Relaxed structures: B2NP

The N and P atoms of B2NP were arranged in different patterns on the sites that they share. All patterns used one cell of 16 atoms with 8 of these sites, and the atoms and the lattice relaxed.

B2NP (R3m), relaxed in PBE (VASP):
{"group": "R3m", "cell": {"a": 2.914, "c": 14.468}, "sites": [["B", "3a", 0, 0, 0.5103], ["B", "3a", 0, 0, 0.9873], ["N", "3a", 0, 0, 0.8778], ["P", "3a", 0, 0, 0.3745]]}

B2NP (P-4m2), Pm order with 67% unlike pairs, relaxed in PBE (VASP):
{"group": "P-4m2", "cell": {"a": 2.906, "c": 4.154}, "sites": [["B", "2g", 0, 0.5, 0.2926], ["N", "1c", 0.5, 0.5, 0.5], ["P", "1a", 0, 0, 0]]}

B2NP (R3m), Pm order with 50% unlike pairs, relaxed in PBE (VASP):
{"group": "R3m", "cell": {"a": 2.914, "c": 14.469}, "sites": [["B", "3a", 0, 0, 0.0103], ["B", "3a", 0, 0, 0.4873], ["N", "3a", 0, 0, 0.3778], ["P", "3a", 0, 0, 0.8745]]}
